Relaxed structures: Sn2MnTe4

Films of Sn2MnTe4 were cut with (100) or (110) faces. Each has the bulk's composition, and bare surfaces. Indices refer to the conventional cell of the ordered crystal (C2/m). The in-plane lattice was held at the bulk's, and all atoms relaxed.

The (110) surface of Sn2MnTe4 (C2/m), 11.7 Å film, spin-polarized, relaxed in PBEsol:
21
Lattice="7.3467 -0.0004 0 -3.282 7.0681 0 0 0 23.8248" pbc="T T F"
Te -2.653 6.298 6.528
Te 1.873 2.578 6.931
Sn -0.029 4.894 7.207
Mn 0.078 1.159 8.205
Te 4.887 0.006 8.37
Sn 3.395 4.571 8.603
Te -1.127 3.269 9.376
Te 0.927 0.225 10.528
Sn 0.431 5.983 10.941
Te 2.345 3.582 11.349
Mn 0 2.34 11.912
Te 5.002 1.097 12.476
Sn 3.634 5.764 12.884
Te -0.927 4.455 13.296
Te 1.127 1.41 14.449
Sn 3.951 0.108 15.222
Te 2.459 4.674 15.455
Mn -0.078 3.521 15.62
Sn 4.094 6.853 16.617
Te 5.473 2.101 16.894
Te -0.629 5.45 17.297
